Relaxed structures: CaF2

A uniaxial stress strained CaF2 along [001]. Positive strain is tensile. The atoms and the rest of the lattice relaxed, so that the only stress is the imposed one.

CaF2 (Fm-3m), -1% uniaxial strain along [001], relaxed in PBE (VASP):
{"group": "I4/mmm", "cell": {"a": 3.909, "c": 5.461}, "sites": [["Ca", "2a", 0, 0, 0], ["F", "4d", 0, 0.5, 0.25]]}

CaF2 (Fm-3m), -0.5% uniaxial strain along [001], relaxed in PBE (VASP):
{"group": "I4/mmm", "cell": {"a": 3.904, "c": 5.488}, "sites": [["Ca", "2a", 0, 0, 0], ["F", "4d", 0, 0.5, 0.25]]}

CaF2 (Fm-3m), +0.5% uniaxial strain along [001], relaxed in PBE (VASP):
{"group": "I4/mmm", "cell": {"a": 3.896, "c": 5.543}, "sites": [["Ca", "2a", 0, 0, 0], ["F", "4d", 0, 0.5, 0.25]]}

CaF2 (Fm-3m), +1% uniaxial strain along [001], relaxed in PBE (VASP):
{"group": "I4/mmm", "cell": {"a": 3.892, "c": 5.571}, "sites": [["Ca", "2a", 0, 0, 0], ["F", "4d", 0, 0.5, 0.25]]}

CaF2 (Fm-3m), +1% uniaxial strain along [001], other dimensions held, relaxed in PBE (VASP):
{"group": "I4/mmm", "cell": {"a": 3.9, "c": 5.571}, "sites": [["Ca", "2a", 0, 0, 0], ["F", "4d", 0, 0.5, 0.25]]}
